Relaxed structures: Na2ZnSiS2Se2

Biaxial strain was applied to Na2ZnSiS2Se2 in the (010) plane. Positive strain is tensile. Indices refer to the conventional cell of the ordered crystal (Fmm2). On the tetragonal axes of the simpler crystal in which S and Se aren't told apart, (010) is of the type {110}. The atoms and the rest of the lattice relaxed, so that the only stress is the imposed one.

Na2ZnSiS2Se2 (Fmm2), relaxed in WC (GPAW):
{"group": "Fmm2", "cell": {"a": 7.474, "b": 7.716, "c": 13.349}, "sites": [["Na", "8b", 0.25, 0.25, 0.4974], ["S", "8d", 0.2317, 0, 0.6397], ["Se", "8c", 0, 0.2352, 0.839], ["Si", "4a", 0, 0, 0.7355], ["Zn", "4a", 0, 0, 0.2362]]}

Na2ZnSiS2Se2 (Fmm2), relaxed in SCAN+rVV10 (VASP):
{"group": "Fmm2", "cell": {"a": 7.482, "b": 7.707, "c": 13.163}, "sites": [["Na", "8b", 0.25, 0.25, 0.4972], ["S", "8d", 0.2305, 0, 0.6389], ["Se", "8c", 0, 0.2341, 0.84], ["Si", "4a", 0, 0, 0.7351], ["Zn", "4a", 0, 0, 0.2366]]}

Na2ZnSiS2Se2 (Fmm2), relaxed in LDA (CP2K):
{"group": "Fmm2", "cell": {"a": 7.405, "b": 7.646, "c": 13.06}, "sites": [["Na", "8b", 0.25, 0.25, 0.4971], ["S", "8d", 0.2319, 0, 0.6385], ["Se", "8c", 0, 0.2361, 0.8406], ["Si", "4a", 0, 0, 0.7358], ["Zn", "4a", 0, 0, 0.2356]]}

Na2ZnSiS2Se2 (Fmm2), -1.2% biaxial strain in the (010) plane, relaxed in r2SCAN (our DFT code):
{"group": "Fmm2", "cell": {"a": 7.448, "b": 7.81, "c": 13.089}, "sites": [["Na", "8b", 0.25, 0.25, 0.4979], ["S", "8d", 0.2313, 0, 0.6383], ["Se", "8c", 0, 0.2328, 0.8395], ["Si", "4a", 0, 0, 0.7354], ["Zn", "4a", 0, 0, 0.2372]]}

Na2ZnSiS2Se2 (Fmm2), -1.2% biaxial strain in the (010) plane, relaxed in PBEsol (our DFT code):
{"group": "Fmm2", "cell": {"a": 7.382, "b": 7.766, "c": 13.135}, "sites": [["Na", "8b", 0.25, 0.25, 0.4981], ["S", "8d", 0.2328, 0, 0.6382], ["Se", "8c", 0, 0.2341, 0.8394], ["Si", "4a", 0, 0, 0.7357], ["Zn", "4a", 0, 0, 0.2368]]}

Na2ZnSiS2Se2 (Fmm2), -1.2% biaxial strain in the (010) plane, relaxed in WC (GPAW):
{"group": "Fmm2", "cell": {"a": 7.384, "b": 7.769, "c": 13.189}, "sites": [["Na", "8b", 0.25, 0.25, 0.4981], ["S", "8d", 0.2331, 0, 0.6384], ["Se", "8c", 0, 0.2344, 0.8392], ["Si", "4a", 0, 0, 0.7356], ["Zn", "4a", 0, 0, 0.2369]]}

Na2ZnSiS2Se2 (Fmm2), -1.2% biaxial strain in the (010) plane, relaxed in SCAN+rVV10 (VASP):
{"group": "Fmm2", "cell": {"a": 7.393, "b": 7.755, "c": 13.005}, "sites": [["Na", "8b", 0.25, 0.25, 0.4982], ["S", "8d", 0.2315, 0, 0.6376], ["Se", "8c", 0, 0.2338, 0.8402], ["Si", "4a", 0, 0, 0.7357], ["Zn", "4a", 0, 0, 0.2362]]}

Na2ZnSiS2Se2 (Fmm2), -1.2% biaxial strain in the (010) plane, relaxed in LDA (CP2K):
{"group": "Fmm2", "cell": {"a": 7.316, "b": 7.7, "c": 12.903}, "sites": [["Na", "8b", 0.25, 0.25, 0.4977], ["S", "8d", 0.2332, 0, 0.6372], ["Se", "8c", 0, 0.2352, 0.8408], ["Si", "4a", 0, 0, 0.7359], ["Zn", "4a", 0, 0, 0.2366]]}

Na2ZnSiS2Se2 (Fmm2), +1.2% biaxial strain in the (010) plane, relaxed in r2SCAN (our DFT code):
{"group": "Fmm2", "cell": {"a": 7.629, "b": 7.714, "c": 13.407}, "sites": [["Na", "8b", 0.25, 0.25, 0.4965], ["S", "8d", 0.2284, 0, 0.6407], ["Se", "8c", 0, 0.2341, 0.8391], ["Si", "4a", 0, 0, 0.735], ["Zn", "4a", 0, 0, 0.2364]]}

Na2ZnSiS2Se2 (Fmm2), +1.2% biaxial strain in the (010) plane, relaxed in PBEsol (our DFT code):
{"group": "Fmm2", "cell": {"a": 7.562, "b": 7.666, "c": 13.454}, "sites": [["Na", "8b", 0.25, 0.25, 0.4967], ["S", "8d", 0.2301, 0, 0.6407], ["Se", "8c", 0, 0.2355, 0.8389], ["Si", "4a", 0, 0, 0.7353], ["Zn", "4a", 0, 0, 0.2357]]}

Na2ZnSiS2Se2 (Fmm2), +1.2% biaxial strain in the (010) plane, relaxed in WC (GPAW):
{"group": "Fmm2", "cell": {"a": 7.564, "b": 7.67, "c": 13.51}, "sites": [["Na", "8b", 0.25, 0.25, 0.4967], ["S", "8d", 0.2304, 0, 0.641], ["Se", "8c", 0, 0.2358, 0.8387], ["Si", "4a", 0, 0, 0.7353], ["Zn", "4a", 0, 0, 0.2358]]}

Na2ZnSiS2Se2 (Fmm2), +1.2% biaxial strain in the (010) plane, relaxed in SCAN+rVV10 (VASP):
{"group": "Fmm2", "cell": {"a": 7.573, "b": 7.655, "c": 13.321}, "sites": [["Na", "8b", 0.25, 0.25, 0.4966], ["S", "8d", 0.2289, 0, 0.6401], ["Se", "8c", 0, 0.235, 0.8399], ["Si", "4a", 0, 0, 0.7352], ["Zn", "4a", 0, 0, 0.2357]]}

Na2ZnSiS2Se2 (Fmm2), +1.2% biaxial strain in the (010) plane, relaxed in LDA (CP2K):
{"group": "Fmm2", "cell": {"a": 7.494, "b": 7.599, "c": 13.216}, "sites": [["Na", "8b", 0.25, 0.25, 0.4965], ["S", "8d", 0.2306, 0, 0.6398], ["Se", "8c", 0, 0.2368, 0.8404], ["Si", "4a", 0, 0, 0.7356], ["Zn", "4a", 0, 0, 0.235]]}

Na2ZnSiS2Se2 (Fmm2), +2.4% biaxial strain in the (010) plane, relaxed in r2SCAN (our DFT code):
{"group": "Fmm2", "cell": {"a": 7.675, "b": 7.72, "c": 13.566}, "sites": [["Na", "8b", 0.25, 0.25, 0.0041], ["S", "8c", 0, 0.227, 0.3582], ["Se", "8d", 0.2345, 0, 0.1613], ["Si", "4a", 0, 0, 0.2653], ["Zn", "4a", 0, 0, 0.7637]]}

Na2ZnSiS2Se2 (Fmm2), +2.4% biaxial strain in the (010) plane, relaxed in PBEsol (our DFT code):
{"group": "Fmm2", "cell": {"a": 7.627, "b": 7.651, "c": 13.614}, "sites": [["Na", "8b", 0.25, 0.25, 0.0038], ["S", "8c", 0, 0.2288, 0.3581], ["Se", "8d", 0.2359, 0, 0.1614], ["Si", "4a", 0, 0, 0.265], ["Zn", "4a", 0, 0, 0.7645]]}

Na2ZnSiS2Se2 (Fmm2), +2.4% biaxial strain in the (010) plane, relaxed in WC (GPAW):
{"group": "Fmm2", "cell": {"a": 7.63, "b": 7.653, "c": 13.67}, "sites": [["Na", "8b", 0.25, 0.25, 0.0038], ["S", "8c", 0, 0.2291, 0.3579], ["Se", "8d", 0.2362, 0, 0.1616], ["Si", "4a", 0, 0, 0.265], ["Zn", "4a", 0, 0, 0.7644]]}

Na2ZnSiS2Se2 (Fmm2), +2.4% biaxial strain in the (010) plane, relaxed in SCAN+rVV10 (VASP):
{"group": "Fmm2", "cell": {"a": 7.617, "b": 7.663, "c": 13.479}, "sites": [["Na", "8b", 0.25, 0.25, 0.0037], ["S", "8c", 0, 0.2276, 0.3589], ["Se", "8d", 0.2352, 0, 0.1606], ["Si", "4a", 0, 0, 0.2655], ["Zn", "4a", 0, 0, 0.764]]}

Na2ZnSiS2Se2 (Fmm2), +2.4% biaxial strain in the (010) plane, relaxed in LDA (CP2K):
{"group": "Fmm2", "cell": {"a": 7.556, "b": 7.582, "c": 13.373}, "sites": [["Na", "8b", 0.25, 0.25, 0.0043], ["S", "8c", 0, 0.2294, 0.359], ["Se", "8d", 0.2373, 0, 0.1599], ["Si", "4a", 0, 0, 0.2646], ["Zn", "4a", 0, 0, 0.7652]]}

Na2ZnSiS2Se2 (Fmm2), +2.4% biaxial strain in the (010) plane, other dimensions held, relaxed in r2SCAN (our DFT code):
{"group": "Fmm2", "cell": {"a": 7.72, "b": 7.758, "c": 13.566}, "sites": [["Na", "8b", 0.25, 0.25, 0.4963], ["S", "8d", 0.2273, 0, 0.6418], ["Se", "8c", 0, 0.2336, 0.8381], ["Si", "4a", 0, 0, 0.7346], ["Zn", "4a", 0, 0, 0.2369]]}

Na2ZnSiS2Se2 (Fmm2), +2.4% biaxial strain in the (010) plane, other dimensions held, relaxed in PBEsol (our DFT code):
{"group": "Fmm2", "cell": {"a": 7.651, "b": 7.712, "c": 13.614}, "sites": [["Na", "8b", 0.25, 0.25, 0.4966], ["S", "8d", 0.2291, 0, 0.6418], ["Se", "8c", 0, 0.2349, 0.8379], ["Si", "4a", 0, 0, 0.735], ["Zn", "4a", 0, 0, 0.2361]]}

Na2ZnSiS2Se2 (Fmm2), +2.4% biaxial strain in the (010) plane, other dimensions held, relaxed in WC (GPAW):
{"group": "Fmm2", "cell": {"a": 7.653, "b": 7.716, "c": 13.67}, "sites": [["Na", "8b", 0.25, 0.25, 0.4966], ["S", "8d", 0.2294, 0, 0.6421], ["Se", "8c", 0, 0.2352, 0.8377], ["Si", "4a", 0, 0, 0.735], ["Zn", "4a", 0, 0, 0.2361]]}

Na2ZnSiS2Se2 (Fmm2), +2.4% biaxial strain in the (010) plane, other dimensions held, relaxed in SCAN+rVV10 (VASP):
{"group": "Fmm2", "cell": {"a": 7.663, "b": 7.705, "c": 13.479}, "sites": [["Na", "8b", 0.25, 0.25, 0.4967], ["S", "8d", 0.228, 0, 0.641], ["Se", "8c", 0, 0.2342, 0.8387], ["Si", "4a", 0, 0, 0.7345], ["Zn", "4a", 0, 0, 0.2366]]}

Na2ZnSiS2Se2 (Fmm2), +2.4% biaxial strain in the (010) plane, other dimensions held, relaxed in LDA (CP2K):
{"group": "Fmm2", "cell": {"a": 7.582, "b": 7.646, "c": 13.373}, "sites": [["Na", "8b", 0.25, 0.25, 0.4964], ["S", "8d", 0.2297, 0, 0.6409], ["Se", "8c", 0, 0.2363, 0.8393], ["Si", "4a", 0, 0, 0.7353], ["Zn", "4a", 0, 0, 0.2353]]}
